Relaxed structures from a DFT study of Ni on Zn's site in ZnO (P63mc)

They can include metastable forms, forms that only their symmetry keeps from distorting, and reference structures, such as a clean host or a free molecule. Many lattices were held, and may come from another functional.

A supercell with the defect (1 Ni, 36 O and 35 Zn atoms, charge +1, net moment 3 μB), relaxed in r2SCAN:
72
Lattice="9.7223 0 0 4.8612 8.4198 0 0 0 10.4402" pbc="T T T"
Zn 3.26 1.888 0.004
Zn 6.469 1.888 0.004
Ni 9.726 1.874 0
Zn 8.085 4.688 0.004
Zn 11.366 4.687 0.004
Zn 6.481 7.467 0.004
Zn 9.726 7.487 0.011
Zn 12.97 7.466 0.004
O 9.719 1.869 1.884
O 3.235 1.87 1.973
O 6.482 1.87 1.973
O 4.858 4.676 1.974
O 8.1 4.673 1.973
O 11.339 4.672 1.972
O 6.476 7.485 1.973
O 9.719 7.482 1.984
O 12.962 7.485 1.973
Zn 1.633 0.923 2.611
Zn 4.858 0.933 2.616
Zn 8.082 0.923 2.611
Zn 3.241 3.742 2.616
Zn 6.474 3.741 2.616
Zn 9.718 3.758 2.61
Zn 4.857 6.542 2.616
Zn 8.098 6.546 2.616
Zn 11.339 6.546 2.616
O 1.616 0.942 4.577
O 4.864 0.941 4.594
O 8.112 0.942 4.577
O 3.24 3.742 4.593
O 6.488 3.742 4.593
O 9.725 3.736 4.577
O 8.102 6.549 4.594
O 11.349 6.549 4.594
O 4.864 6.555 4.593
Zn 3.243 1.873 5.221
Zn 6.487 1.873 5.221
Zn 9.726 1.874 5.224
Zn 4.865 4.68 5.211
Zn 8.107 4.679 5.221
Zn 11.345 4.679 5.221
Zn 6.485 7.488 5.221
Zn 9.726 7.487 5.214
Zn 12.967 7.488 5.221
O 3.23 1.864 7.212
O 6.487 1.864 7.212
O 9.72 1.87 7.208
O 4.859 4.676 7.194
O 8.108 4.672 7.211
O 11.331 4.672 7.212
O 6.48 7.492 7.212
O 9.72 7.483 7.197
O 12.96 7.492 7.211
Zn 1.614 0.935 7.818
Zn 4.858 0.929 7.817
Zn 8.101 0.935 7.818
Zn 3.241 3.743 7.817
Zn 6.474 3.742 7.817
Zn 9.719 3.737 7.818
Zn 4.858 6.542 7.817
Zn 8.102 6.549 7.816
Zn 11.336 6.549 7.817
O 4.864 0.937 9.807
O 1.55 0.98 9.846
O 8.177 0.98 9.846
O 3.239 3.742 9.802
O 6.488 3.742 9.802
O 9.725 3.661 9.846
O 4.863 6.556 9.802
O 8.105 6.552 9.807
O 11.344 6.551 9.807
Zn 4.865 4.68 10.436

A supercell with the defect (1 Ni, 96 O and 95 Zn atoms, charge +1, net moment 3 μB), relaxed in r2SCAN:
192
Lattice="12.9631 0 0 6.4815 11.2264 0 0 0 15.6603" pbc="T T T"
Zn 3.255 1.886 0.007
Zn 9.708 1.886 0.006
Ni 12.961 1.87 -0.001
Zn 11.326 4.684 0.005
Zn 14.602 4.684 0.006
Zn 12.964 7.49 0.001
Zn 8.099 10.273 0.005
Zn 11.347 10.289 0
Zn 14.58 10.289 0.001
Zn 17.829 10.271 0.006
O 12.962 1.87 1.884
O 3.233 1.872 1.975
O 6.481 1.87 1.97
O 9.729 1.872 1.975
O 4.859 4.676 1.972
O 8.103 4.677 1.972
O 11.345 4.671 1.974
O 14.58 4.671 1.975
O 6.481 7.486 1.972
O 9.723 7.485 1.97
O 12.963 7.482 1.977
O 16.202 7.484 1.97
O 8.097 10.296 1.974
O 11.341 10.292 1.977
O 14.585 10.292 1.977
O 17.828 10.296 1.974
Zn 1.633 0.926 2.616
Zn 4.864 0.935 2.611
Zn 8.098 0.935 2.611
Zn 11.327 0.926 2.617
Zn 3.246 3.746 2.617
Zn 6.481 3.742 2.607
Zn 9.715 3.746 2.617
Zn 12.962 3.758 2.616
Zn 4.861 6.548 2.607
Zn 8.101 6.548 2.607
Zn 11.34 6.552 2.611
Zn 14.584 6.551 2.611
Zn 6.481 9.347 2.616
Zn 9.724 9.352 2.611
Zn 12.962 9.355 2.611
Zn 16.201 9.352 2.611
O 1.611 0.942 4.577
O 4.858 0.937 4.587
O 8.106 0.937 4.587
O 11.353 0.942 4.578
O 3.239 3.741 4.59
O 6.482 3.742 4.585
O 9.726 3.741 4.589
O 12.964 3.731 4.577
O 4.861 6.55 4.585
O 8.103 6.55 4.585
O 11.344 6.546 4.587
O 14.583 6.546 4.587
O 6.482 9.359 4.589
O 9.72 9.358 4.587
O 12.964 9.356 4.589
O 16.208 9.358 4.587
Zn 3.241 1.872 5.224
Zn 6.482 1.872 5.219
Zn 9.724 1.872 5.224
Zn 12.964 1.872 5.245
Zn 4.863 4.679 5.219
Zn 8.102 4.679 5.219
Zn 11.344 4.678 5.224
Zn 14.584 4.678 5.224
Zn 6.482 7.484 5.22
Zn 9.723 7.485 5.219
Zn 12.964 7.485 5.22
Zn 16.205 7.485 5.219
Zn 8.102 10.292 5.224
Zn 11.343 10.292 5.22
Zn 14.585 10.292 5.22
Zn 17.826 10.292 5.224
O 3.236 1.87 7.202
O 6.481 1.869 7.199
O 9.726 1.87 7.202
O 12.962 1.871 7.215
O 4.858 4.676 7.2
O 8.104 4.676 7.2
O 11.345 4.675 7.202
O 14.58 4.674 7.202
O 6.481 7.486 7.2
O 9.723 7.485 7.199
O 12.962 7.482 7.2
O 16.202 7.485 7.199
O 8.1 10.294 7.202
O 11.341 10.291 7.2
O 14.584 10.291 7.2
O 17.825 10.294 7.202
Zn 1.622 0.933 7.842
Zn 4.86 0.935 7.829
Zn 8.101 0.935 7.829
Zn 11.339 0.933 7.841
Zn 3.239 3.741 7.832
Zn 6.481 3.741 7.825
Zn 9.722 3.741 7.832
Zn 12.962 3.744 7.842
Zn 4.86 6.548 7.825
Zn 8.101 6.548 7.825
Zn 11.342 6.548 7.829
Zn 14.583 6.548 7.829
Zn 6.481 9.355 7.832
Zn 9.721 9.355 7.829
Zn 12.962 9.355 7.824
Zn 16.203 9.355 7.829
O 1.621 0.935 9.825
O 4.859 0.938 9.814
O 8.105 0.938 9.814
O 11.343 0.935 9.825
O 3.238 3.741 9.818
O 6.482 3.742 9.808
O 9.726 3.741 9.818
O 12.964 3.743 9.826
O 4.861 6.549 9.808
O 8.103 6.549 9.808
O 11.343 6.546 9.814
O 14.584 6.546 9.814
O 6.482 9.358 9.818
O 9.72 9.357 9.814
O 12.964 9.356 9.808
O 16.207 9.357 9.814
Zn 3.244 1.872 10.443
Zn 6.482 1.872 10.433
Zn 9.721 1.872 10.443
Zn 12.964 1.871 10.436
Zn 4.864 4.679 10.43
Zn 8.101 4.679 10.43
Zn 11.342 4.68 10.443
Zn 14.586 4.68 10.443
Zn 6.483 7.482 10.43
Zn 9.723 7.484 10.433
Zn 12.964 7.486 10.432
Zn 16.205 7.484 10.433
Zn 8.104 10.289 10.443
Zn 11.345 10.291 10.432
Zn 14.583 10.291 10.432
Zn 17.824 10.288 10.443
O 3.233 1.867 12.438
O 6.481 1.87 12.42
O 9.729 1.867 12.438
O 12.962 1.87 12.434
O 4.861 4.678 12.416
O 8.101 4.677 12.416
O 11.349 4.673 12.438
O 14.576 4.673 12.438
O 6.481 7.484 12.416
O 9.722 7.484 12.42
O 12.963 7.484 12.418
O 16.203 7.484 12.42
O 8.101 10.298 12.438
O 11.342 10.291 12.418
O 14.583 10.291 12.418
O 17.824 10.298 12.438
Zn 1.618 0.936 13.035
Zn 4.865 0.932 13.04
Zn 8.097 0.932 13.04
Zn 11.344 0.936 13.034
Zn 3.248 3.746 13.041
Zn 6.481 3.743 13.041
Zn 9.714 3.746 13.041
Zn 12.963 3.739 13.035
Zn 4.861 6.548 13.04
Zn 8.1 6.548 13.04
Zn 11.343 6.554 13.04
Zn 14.582 6.554 13.04
Zn 6.481 9.346 13.041
Zn 9.727 9.352 13.04
Zn 12.962 9.355 13.039
Zn 16.198 9.353 13.039
O 4.845 0.936 15.028
O 8.118 0.936 15.028
O 3.236 3.74 15.026
O 6.482 3.738 15.024
O 9.729 3.74 15.027
O 11.352 6.536 15.027
O 14.576 6.536 15.028
O 4.858 6.551 15.024
O 8.106 6.551 15.023
O 6.482 9.363 15.027
O 9.715 9.369 15.027
O 12.964 9.356 15.024
O 16.212 9.369 15.027
O 1.546 0.981 15.067
O 11.415 0.978 15.066
O 12.965 3.655 15.066
Zn 6.482 1.869 15.652
Zn 4.867 4.681 15.653
Zn 8.098 4.681 15.653
Zn 6.483 7.479 15.653
Zn 9.726 7.486 15.652
Zn 16.202 7.486 15.652

A supercell with the defect (1 Ni, 36 O and 35 Zn atoms, charge +1, net moment 3 μB), relaxed in HSE06 with r2SCAN's correction to the forces for the k-mesh:
72
Lattice="9.7644 0 0 4.8822 8.4562 0 0 0 10.4873" pbc="T T T"
Zn 3.275 1.898 0.006
Zn 6.495 1.898 0.006
Zn 8.116 4.706 0.006
Zn 11.418 4.707 0.006
Zn 6.506 7.495 0.006
Zn 9.767 7.519 0.011
Zn 13.028 7.495 0.007
O 9.762 1.879 1.872
O 3.25 1.879 1.983
O 6.51 1.879 1.983
O 4.88 4.697 1.984
O 8.135 4.694 1.983
O 11.389 4.694 1.983
O 6.505 7.517 1.983
O 9.762 7.515 1.994
O 13.019 7.517 1.983
Zn 1.645 0.926 2.62
Zn 4.879 0.937 2.629
Zn 8.115 0.926 2.619
Zn 3.256 3.759 2.63
Zn 6.502 3.759 2.63
Zn 9.762 3.781 2.619
Zn 4.879 6.57 2.63
Zn 8.134 6.576 2.629
Zn 11.388 6.576 2.629
O 1.623 0.945 4.595
O 4.884 0.944 4.616
O 8.146 0.946 4.595
O 3.253 3.758 4.616
O 6.514 3.758 4.616
O 9.766 3.752 4.595
O 4.884 6.582 4.616
O 8.136 6.577 4.616
O 11.396 6.577 4.616
Zn 3.257 1.881 5.244
Zn 6.513 1.881 5.244
Zn 9.767 1.882 5.241
Zn 4.885 4.7 5.238
Zn 8.14 4.699 5.243
Zn 11.394 4.7 5.244
Zn 6.512 7.52 5.243
Zn 9.767 7.519 5.239
Zn 13.022 7.52 5.244
O 3.245 1.872 7.245
O 6.516 1.872 7.245
O 9.763 1.878 7.236
O 4.88 4.697 7.23
O 8.143 4.692 7.245
O 11.381 4.693 7.245
O 6.508 7.524 7.245
O 9.762 7.515 7.233
O 13.016 7.525 7.245
Zn 1.62 0.939 7.842
Zn 8.138 0.94 7.843
Zn 9.761 3.752 7.843
Zn 4.879 0.933 7.853
Zn 3.256 3.758 7.852
Zn 6.503 3.758 7.853
Zn 4.879 6.571 7.853
Zn 8.138 6.577 7.853
Zn 11.385 6.577 7.853
O 3.253 3.758 9.848
O 6.515 3.758 9.848
O 4.884 6.582 9.848
O 4.884 0.941 9.855
O 1.54 0.99 9.893
O 8.23 0.993 9.894
O 9.765 3.658 9.895
O 8.138 6.578 9.855
O 11.394 6.579 9.855
Ni 9.77 1.882 10.485
Zn 4.884 4.7 10.484

A supercell with the defect (1 Ni, 36 O and 35 Zn atoms, charge +1, net moment 3 μB), relaxed in PBEsol with r2SCAN's correction to the forces for the k-mesh:
72
Lattice="9.708 0 0 4.854 8.4074 0 0 0 10.449" pbc="T T T"
Zn 3.252 1.884 0.006
Zn 6.464 1.884 0.006
Zn 4.858 4.674 0
Zn 8.078 4.679 0.006
Zn 11.346 4.678 0.005
Zn 6.472 7.46 0.006
Zn 9.712 7.476 0.012
Zn 12.951 7.46 0.006
O 9.705 1.865 1.887
O 3.23 1.867 1.974
O 6.472 1.867 1.974
O 4.851 4.669 1.976
O 8.088 4.665 1.973
O 11.322 4.665 1.973
O 6.467 7.474 1.973
O 9.705 7.471 1.984
O 12.943 7.473 1.974
Zn 1.627 0.924 2.613
Zn 4.85 0.931 2.621
Zn 8.073 0.924 2.613
Zn 3.235 3.736 2.621
Zn 6.465 3.736 2.621
Zn 9.704 3.748 2.613
Zn 4.85 6.533 2.62
Zn 8.086 6.536 2.62
Zn 11.322 6.536 2.62
O 1.614 0.94 4.578
O 4.857 0.94 4.597
O 8.099 0.94 4.578
O 3.235 3.737 4.596
O 6.479 3.737 4.596
O 9.711 3.731 4.578
O 4.857 6.546 4.596
O 8.09 6.54 4.597
O 11.332 6.54 4.596
Zn 3.238 1.871 5.227
Zn 6.478 1.871 5.227
Zn 9.712 1.871 5.228
Zn 4.858 4.674 5.218
Zn 8.095 4.673 5.227
Zn 11.329 4.673 5.227
Zn 6.476 7.478 5.227
Zn 9.712 7.477 5.221
Zn 12.948 7.478 5.227
O 3.225 1.861 7.215
O 6.476 1.861 7.215
O 9.704 1.866 7.208
O 4.851 4.669 7.2
O 8.095 4.664 7.215
O 11.314 4.665 7.215
O 6.469 7.481 7.215
O 9.705 7.471 7.203
O 12.941 7.48 7.215
Zn 1.61 0.934 7.827
Zn 4.85 0.928 7.826
Zn 8.09 0.933 7.828
Zn 3.236 3.736 7.827
Zn 6.464 3.736 7.827
Zn 9.704 3.729 7.826
Zn 4.85 6.532 7.827
Zn 8.089 6.538 7.826
Zn 11.319 6.538 7.826
O 4.857 0.937 9.815
O 1.555 0.977 9.848
O 8.158 0.974 9.848
O 3.236 3.737 9.81
O 6.479 3.737 9.81
O 9.712 3.662 9.846
O 4.857 6.547 9.81
O 8.093 6.542 9.814
O 11.329 6.541 9.815
Ni 9.712 1.872 10.448
